Relaxed structures from a DFT study of B on Si's site in RuSi (P213)

They can include metastable forms and reference structures, such as a clean host or a free molecule. Learned potentials proposed many of the starting structures, and made any amorphous part.

A periodic cell (BRu36Si35, charge -1), relaxed in r2SCAN:
72
Lattice="0 -4.7051 -9.4102 -9.4102 0 4.7051 -4.7051 9.4102 0" pbc="T T T"
Ru -5.257 2.93 -7.622
Si -2.764 -2.762 -7.473
Si -5.124 -4.298 -6.653
Si -5.125 0.403 -6.648
Si -5.078 5.144 -6.632
Ru -7.62 -0.553 -6.505
Ru -2.918 -0.562 -6.491
Ru -7.619 4.145 -6.497
Ru -6.473 -2.909 -5.278
Ru -1.791 -2.922 -5.266
Ru -11.198 1.788 -5.276
Ru -6.496 1.781 -5.273
Si -8.965 -1.926 -5.077
Si -4.296 -1.935 -5.105
Si -9.003 2.77 -5.122
Si -4.29 2.76 -5.117
Si -11.35 -0.412 -4.29
Si -6.663 -0.436 -4.299
Si -1.941 -0.417 -4.291
Si -11.336 4.333 -4.261
Si -6.642 4.287 -4.298
Ru -8.756 -4.055 -4.056
Ru -4.153 0.55 -4.144
Ru -8.85 0.563 -4.149
Ru -8.846 5.264 -4.145
Ru -4.138 5.264 -4.139
Ru -9.98 -1.778 -2.909
Ru -5.338 -1.835 -2.914
Ru -9.977 2.898 -2.918
Ru -5.271 2.902 -2.917
Ru -5.27 7.613 -2.911
Si -12.179 1.947 -2.765
Si -7.473 1.933 -2.775
Si -2.766 1.929 -2.761
Si -7.479 6.644 -2.766
B -7.392 -2.681 -2.701
Si -9.844 5.104 -1.954
Si -9.811 0.401 -1.933
Si -5.135 0.373 -1.949
Si -5.121 5.108 -1.933
Ru -7.616 -0.627 -1.819
Ru -2.916 -0.568 -1.788
Ru -12.313 4.141 -1.761
Ru -7.618 4.141 -1.788
Ru -2.912 4.139 -1.787
Ru -11.196 1.778 -0.564
Ru -6.495 1.769 -0.579
Ru -1.763 1.78 -0.551
Ru -11.228 6.491 -0.628
Ru -6.494 6.497 -0.562
Si -9.001 -1.958 -0.428
Si -9 2.759 -0.413
Si -4.298 2.759 -0.418
Si -9.023 7.465 -0.429
Si -4.288 7.489 -0.4
Si -6.654 -0.429 0.386
Si -11.341 4.303 0.418
Si -6.65 4.295 0.409
Si -6.633 9.006 0.414
Ru -8.863 5.271 0.549
Ru -8.844 0.55 0.552
Ru -4.137 0.563 0.555
Ru -4.141 5.273 0.56
Ru -9.974 2.9 1.792
Ru -5.274 2.908 1.777
Ru -9.989 7.613 1.775
Si -7.475 1.942 1.935
Si -12.188 6.66 1.935
Si -7.47 6.652 1.926
Si -9.81 0.412 2.776
Si -9.828 5.109 2.761
Ru -12.322 8.867 2.937

A periodic cell (BRu80Si79, charge -1), relaxed in r2SCAN:
160
Lattice="4.7051 9.4102 9.4102 9.4102 -4.7051 9.4102 4.7051 9.4102 -9.4102" pbc="T T T"
Ru 6.507 8.843 -6.468
Si 5.126 7.476 -5.119
Si 7.481 9.013 -4.289
Si 7.466 13.691 -4.314
Ru 5.275 5.273 -4.138
Ru 5.272 9.974 -4.134
Ru 4.143 7.623 -2.915
Ru 8.85 7.623 -2.914
Ru 8.839 12.331 -2.926
Si 6.65 6.646 -2.766
Si 6.645 11.355 -2.774
Si 4.294 5.118 -1.936
Si 9.005 5.119 -1.932
Si 8.998 9.826 -1.939
Si 8.998 14.531 -1.937
Ru 6.5 4.142 -1.786
Ru 6.496 8.847 -1.783
Ru 11.201 8.849 -1.786
Ru 2.941 1.802 -0.568
Ru 7.624 6.494 -0.56
Ru 7.623 11.204 -0.567
Ru 12.351 6.499 -0.548
Si 5.12 2.774 -0.401
Si 5.12 7.467 -0.413
Si 9.828 7.473 -0.411
Si 9.824 12.18 -0.413
Si 2.75 4.274 0.414
Si 7.472 4.294 0.418
Si 12.201 4.313 0.425
Si 7.475 9.002 0.416
Si 12.181 8.999 0.42
Si 7.478 13.711 0.415
Ru 5.265 5.259 0.568
Ru 9.984 5.274 0.57
Ru 5.273 9.975 0.57
Ru 9.976 9.976 0.568
Ru 9.978 14.688 0.571
Ru 0.65 0.651 0.652
Ru 4.086 2.894 1.79
Ru 8.846 2.922 1.792
Ru 4.144 7.62 1.788
Ru 8.846 7.624 1.79
Ru 13.549 7.647 1.8
Ru 8.849 12.331 1.789
Ru 8.865 17.058 1.792
Si 6.64 1.94 1.94
Si 6.642 6.641 1.94
Si 11.361 6.65 1.944
Si 11.354 11.35 1.941
Si 6.647 11.354 1.939
Si 11.356 16.065 1.944
B 2.03 2.032 2.017
Si 4.274 0.413 2.753
Si 4.279 5.094 2.761
Si 9.001 5.121 2.769
Si 13.747 5.155 2.781
Si 8.998 9.825 2.77
Si 13.717 9.824 2.776
Si 9.003 14.534 2.769
Ru 6.484 4.134 2.919
Ru 11.203 4.145 2.92
Ru 6.495 8.847 2.922
Ru 11.195 8.849 2.924
Ru 11.203 13.553 2.92
Ru 2.894 1.794 4.087
Ru 7.618 1.79 4.141
Ru 12.331 1.793 4.141
Ru 7.621 6.494 4.14
Ru 12.323 6.495 4.148
Ru 7.624 11.202 4.141
Ru 12.33 11.203 4.143
Ru 12.337 15.899 4.144
Si 5.095 2.76 4.278
Si 9.823 2.771 4.29
Si 5.117 7.471 4.293
Si 9.823 7.472 4.294
Si 14.53 7.456 4.273
Si 9.827 12.179 4.292
Si 14.534 12.176 4.293
Si 7.469 -0.41 5.122
Si 7.467 4.293 5.118
Si 12.179 4.294 5.12
Si 7.473 9.001 5.125
Si 12.179 8.999 5.12
Si 7.473 13.708 5.121
Si 12.181 13.703 5.123
Ru 5.261 0.565 5.266
Ru 9.974 0.569 5.269
Ru 5.27 5.271 5.274
Ru 9.973 5.269 5.275
Ru 5.274 9.976 5.281
Ru 9.976 9.977 5.276
Ru 14.685 9.971 5.265
Ru 14.688 14.68 5.279
Ru 8.848 -1.783 6.496
Ru 8.844 2.919 6.493
Ru 4.146 7.627 6.499
Ru 8.846 7.625 6.495
Ru 13.556 7.625 6.491
Ru 8.849 12.334 6.488
Ru 13.56 12.327 6.497
Si 6.64 1.941 6.641
Si 11.352 1.94 6.645
Si 11.352 6.647 6.643
Si 11.353 11.352 6.646
Si 16.061 11.351 6.644
Si 6.654 -2.767 6.657
Si 6.641 6.657 6.651
Si 6.65 11.356 6.652
Si 8.997 0.415 7.474
Si 8.996 5.119 7.475
Si 13.704 5.118 7.476
Si 8.997 9.829 7.477
Si 13.707 9.825 7.471
Ru 11.199 -0.556 7.618
Ru 6.492 4.144 7.624
Ru 11.2 4.142 7.623
Ru 11.203 8.848 7.624
Ru 6.498 8.864 7.647
Ru 15.907 8.853 7.624
Ru 15.916 13.556 7.631
Ru 7.621 1.793 8.846
Ru 12.329 1.787 8.85
Ru 7.625 6.498 8.848
Ru 12.33 6.496 8.846
Ru 12.333 11.201 8.847
Ru 17.041 11.209 8.85
Si 9.859 -1.924 9.039
Si 9.824 2.769 8.996
Si 5.129 7.495 9.015
Si 9.824 7.475 8.997
Si 14.532 7.475 8.996
Si 14.536 12.183 9.002
Si 7.473 4.298 9.827
Si 12.18 4.292 9.825
Si 12.181 9.001 9.826
Si 7.486 9.042 9.86
Ru 9.974 0.568 9.978
Ru 9.98 5.268 9.978
Ru 9.98 9.977 9.976
Ru 14.687 9.98 9.981
Ru 8.849 2.919 11.199
Ru 8.854 7.618 11.197
Ru 13.555 7.625 11.199
Si 11.353 1.933 11.348
Si 16.07 11.36 11.346
Si 11.352 6.648 11.35
Si 9.004 5.118 12.18
Si 13.705 5.117 12.181
Si 13.704 9.827 12.179
Ru 11.203 -0.616 12.305
Ru 11.204 4.14 12.332
Ru 11.197 8.85 12.33
Ru 15.907 8.85 12.329
Ru 12.33 1.781 13.544
Ru 12.331 6.496 13.552
Si 9.827 7.472 13.703
Si 14.532 7.474 13.706
Si 12.184 4.296 14.534
Si 13.721 5.127 16.905

A periodic cell (BRu36Si35, charge -1), relaxed in HSE06:
72
Lattice="0 -4.7051 -9.4102 -9.4102 0 4.7051 -4.7051 9.4102 0" pbc="T T T"
Ru -5.268 2.937 -7.632
Si -2.76 -2.76 -7.468
Si -5.122 -4.299 -6.653
Si -5.121 0.4 -6.648
Si -5.065 5.143 -6.639
Ru -7.636 -0.57 -6.493
Ru -2.936 -0.577 -6.48
Ru -7.632 4.128 -6.49
Ru -6.461 -2.913 -5.293
Ru -1.779 -2.935 -5.276
Ru -11.19 1.777 -5.288
Ru -6.484 1.771 -5.285
Si -8.969 -1.936 -5.066
Si -4.299 -1.943 -5.101
Si -9.009 2.764 -5.119
Si -4.292 2.756 -5.116
Si -11.353 -0.411 -4.294
Si -6.666 -0.436 -4.3
Si -1.944 -0.419 -4.298
Si -11.344 4.344 -4.266
Si -6.646 4.289 -4.306
Ru -8.835 0.571 -4.139
Ru -4.138 0.561 -4.13
Ru -8.834 5.27 -4.133
Ru -4.131 5.276 -4.123
Ru -8.75 -4.05 -4.049
Ru -9.997 -1.762 -2.915
Ru -5.333 -1.808 -2.926
Ru -9.983 2.918 -2.931
Ru -5.282 2.918 -2.93
Ru -5.28 7.627 -2.925
Si -7.47 1.938 -2.773
Si -2.762 1.932 -2.757
Si -12.172 1.95 -2.761
Si -7.474 6.644 -2.764
B -7.382 -2.67 -2.689
Si -5.13 0.376 -1.952
Si -9.845 5.11 -1.958
Si -9.809 0.4 -1.939
Si -5.116 5.107 -1.936
Ru -7.631 -0.624 -1.804
Ru -2.931 -0.585 -1.78
Ru -12.321 4.118 -1.753
Ru -7.634 4.128 -1.777
Ru -2.924 4.125 -1.777
Ru -11.186 1.761 -0.571
Ru -6.484 1.762 -0.591
Ru -1.762 1.769 -0.565
Ru -11.212 6.482 -0.625
Ru -6.485 6.483 -0.574
Si -8.999 -1.963 -0.43
Si -9.006 2.754 -0.413
Si -4.3 2.755 -0.416
Si -9.027 7.459 -0.422
Si -4.291 7.484 -0.396
Si -6.657 -0.426 0.379
Si -11.348 4.307 0.407
Si -6.654 4.297 0.404
Si -6.636 9.007 0.409
Ru -8.831 0.562 0.567
Ru -4.127 0.573 0.57
Ru -8.848 5.277 0.564
Ru -4.129 5.283 0.575
Ru -9.986 2.916 1.776
Ru -5.283 2.923 1.762
Ru -9.999 7.629 1.766
Si -7.471 1.944 1.941
Si -12.185 6.663 1.938
Si -7.467 6.653 1.931
Si -9.807 0.41 2.774
Si -9.826 5.106 2.759
Ru -12.337 8.85 2.942

A periodic cell (BRu36Si35, net moment 1 μB), relaxed in HSE06:
72
Lattice="0 -4.7051 -9.4102 -9.4102 0 4.7051 -4.7051 9.4102 0" pbc="T T T"
Ru -5.269 2.937 -7.637
Si -2.767 -2.766 -7.466
Si -5.127 -4.302 -6.659
Si -5.124 0.402 -6.656
Si -5.07 5.143 -6.64
Ru -7.636 -0.574 -6.497
Ru -2.935 -0.577 -6.487
Ru -7.633 4.124 -6.492
Ru -6.464 -2.92 -5.296
Ru -1.785 -2.937 -5.278
Ru -11.189 1.768 -5.288
Ru -6.487 1.768 -5.288
Si -8.973 -1.934 -5.076
Si -4.302 -1.939 -5.107
Si -9.009 2.764 -5.126
Si -4.29 2.756 -5.122
Si -11.355 -0.421 -4.293
Si -6.667 -0.445 -4.304
Si -1.949 -0.428 -4.296
Si -11.341 4.334 -4.267
Si -6.651 4.286 -4.303
Ru -8.836 0.567 -4.141
Ru -4.142 0.557 -4.134
Ru -8.84 5.268 -4.137
Ru -4.136 5.273 -4.127
Ru -8.75 -4.05 -4.049
Ru -9.997 -1.768 -2.914
Ru -5.334 -1.814 -2.927
Ru -9.984 2.914 -2.932
Ru -5.283 2.915 -2.936
Ru -5.282 7.624 -2.928
Si -12.171 1.941 -2.763
Si -7.469 1.929 -2.776
Si -2.766 1.925 -2.757
Si -7.48 6.638 -2.765
B -7.377 -2.692 -2.681
Si -5.133 0.374 -1.957
Si -9.847 5.108 -1.964
Si -9.809 0.399 -1.942
Si -5.12 5.108 -1.942
Ru -7.63 -0.634 -1.805
Ru -2.932 -0.587 -1.783
Ru -12.32 4.116 -1.755
Ru -7.635 4.123 -1.782
Ru -2.925 4.122 -1.781
Ru -11.188 1.757 -0.571
Ru -6.487 1.758 -0.594
Ru -1.764 1.765 -0.566
Ru -11.217 6.474 -0.628
Ru -6.489 6.479 -0.577
Si -9.001 -1.965 -0.436
Si -9.008 2.756 -0.417
Si -4.3 2.755 -0.422
Si -9.03 7.458 -0.429
Si -4.292 7.481 -0.404
Si -6.658 -0.431 0.38
Si -11.351 4.301 0.415
Si -6.657 4.291 0.403
Si -6.64 9.001 0.41
Ru -8.833 0.559 0.565
Ru -4.132 0.569 0.566
Ru -8.85 5.274 0.56
Ru -4.131 5.282 0.57
Ru -9.986 2.913 1.777
Ru -5.282 2.921 1.759
Ru -10 7.624 1.764
Si -7.469 1.935 1.939
Si -7.469 6.648 1.927
Si -12.184 6.652 1.936
Si -9.808 0.408 2.771
Si -9.828 5.107 2.752
Ru -12.338 8.843 2.942

A periodic cell (BRu36Si35, charge -1), relaxed in DD-RSH-CAM:
72
Lattice="0 -4.7051 -9.4102 -9.4102 0 4.7051 -4.7051 9.4102 0" pbc="T T T"
Ru -5.263 2.932 -7.628
Si -2.762 -2.76 -7.469
Si -5.123 -4.299 -6.654
Si -5.123 0.401 -6.649
Si -5.068 5.143 -6.638
Ru -7.629 -0.563 -6.497
Ru -2.928 -0.57 -6.485
Ru -7.626 4.136 -6.493
Ru -6.465 -2.911 -5.287
Ru -1.784 -2.931 -5.271
Ru -11.194 1.781 -5.282
Ru -6.489 1.774 -5.278
Si -8.968 -1.934 -5.069
Si -4.298 -1.939 -5.102
Si -9.008 2.766 -5.12
Si -4.292 2.758 -5.117
Si -11.352 -0.413 -4.293
Si -6.665 -0.437 -4.299
Si -1.943 -0.42 -4.296
Si -11.342 4.341 -4.264
Si -6.645 4.288 -4.304
Ru -8.753 -4.053 -4.054
Ru -8.84 0.567 -4.144
Ru -4.144 0.557 -4.136
Ru -8.839 5.268 -4.139
Ru -4.134 5.272 -4.131
Ru -9.992 -1.768 -2.911
Ru -5.333 -1.817 -2.92
Ru -9.981 2.91 -2.925
Ru -5.278 2.912 -2.925
Ru -5.276 7.62 -2.919
Si -12.175 1.95 -2.762
Si -7.472 1.937 -2.773
Si -2.764 1.931 -2.758
Si -7.476 6.644 -2.765
B -7.385 -2.672 -2.69
Si -5.131 0.376 -1.951
Si -9.845 5.108 -1.958
Si -9.81 0.401 -1.938
Si -5.118 5.108 -1.936
Ru -7.625 -0.622 -1.808
Ru -2.924 -0.578 -1.784
Ru -12.317 4.126 -1.756
Ru -7.628 4.135 -1.781
Ru -2.918 4.131 -1.781
Ru -11.191 1.766 -0.566
Ru -6.489 1.765 -0.585
Ru -1.764 1.772 -0.559
Ru -11.217 6.486 -0.623
Ru -6.489 6.487 -0.568
Si -9 -1.961 -0.43
Si -9.005 2.756 -0.414
Si -4.299 2.757 -0.417
Si -9.026 7.462 -0.424
Si -4.29 7.486 -0.397
Si -6.655 -0.428 0.382
Si -11.346 4.305 0.411
Si -6.653 4.295 0.406
Si -6.635 9.005 0.41
Ru -8.835 0.557 0.56
Ru -4.131 0.569 0.562
Ru -8.853 5.274 0.557
Ru -4.134 5.279 0.568
Ru -9.981 2.909 1.782
Ru -5.28 2.917 1.769
Ru -9.996 7.621 1.771
Si -7.472 1.943 1.94
Si -12.187 6.662 1.937
Si -7.468 6.653 1.93
Si -9.808 0.41 2.775
Si -9.827 5.106 2.759
Ru -12.331 8.857 2.939

A periodic cell (BRu36Si35, net moment 1 μB), relaxed in DD-RSH-CAM:
72
Lattice="0 -4.7051 -9.4102 -9.4102 0 4.7051 -4.7051 9.4102 0" pbc="T T T"
Ru -5.265 2.932 -7.632
Si -2.768 -2.767 -7.468
Si -5.128 -4.301 -6.66
Si -5.125 0.403 -6.656
Si -5.073 5.143 -6.64
Ru -7.63 -0.567 -6.5
Ru -2.928 -0.571 -6.49
Ru -7.628 4.132 -6.495
Ru -6.468 -2.918 -5.291
Ru -1.789 -2.934 -5.273
Ru -11.193 1.772 -5.284
Ru -6.492 1.77 -5.283
Si -8.972 -1.932 -5.079
Si -4.301 -1.936 -5.109
Si -9.008 2.766 -5.126
Si -4.29 2.758 -5.123
Si -11.353 -0.422 -4.292
Si -6.666 -0.446 -4.302
Si -1.948 -0.427 -4.294
Si -11.341 4.332 -4.265
Si -6.65 4.284 -4.301
Ru -8.752 -4.053 -4.053
Ru -8.84 0.563 -4.145
Ru -4.148 0.552 -4.14
Ru -8.844 5.265 -4.143
Ru -4.138 5.269 -4.134
Ru -9.992 -1.772 -2.911
Ru -5.334 -1.822 -2.922
Ru -9.982 2.907 -2.927
Ru -5.279 2.909 -2.931
Ru -5.278 7.618 -2.922
Si -12.173 1.94 -2.763
Si -7.471 1.928 -2.776
Si -2.768 1.924 -2.758
Si -7.481 6.638 -2.766
B -7.38 -2.692 -2.682
Si -5.134 0.374 -1.957
Si -9.848 5.107 -1.963
Si -9.811 0.4 -1.94
Si -5.121 5.109 -1.942
Ru -7.625 -0.632 -1.809
Ru -2.926 -0.58 -1.786
Ru -12.316 4.123 -1.758
Ru -7.628 4.13 -1.785
Ru -2.919 4.128 -1.786
Ru -11.192 1.762 -0.567
Ru -6.491 1.761 -0.59
Ru -1.767 1.768 -0.561
Ru -11.221 6.478 -0.626
Ru -6.493 6.483 -0.573
Si -9.002 -1.963 -0.437
Si -9.007 2.758 -0.418
Si -4.3 2.757 -0.423
Si -9.029 7.461 -0.43
Si -4.292 7.484 -0.405
Si -6.656 -0.433 0.383
Si -11.348 4.298 0.416
Si -6.656 4.29 0.405
Si -6.639 9 0.412
Ru -8.836 0.555 0.56
Ru -4.136 0.565 0.559
Ru -8.855 5.271 0.553
Ru -4.135 5.278 0.564
Ru -9.982 2.905 1.783
Ru -5.279 2.914 1.765
Ru -9.996 7.617 1.769
Si -7.471 1.935 1.938
Si -7.47 6.648 1.926
Si -12.186 6.652 1.936
Si -9.809 0.409 2.772
Si -9.829 5.107 2.752
Ru -12.332 8.849 2.939
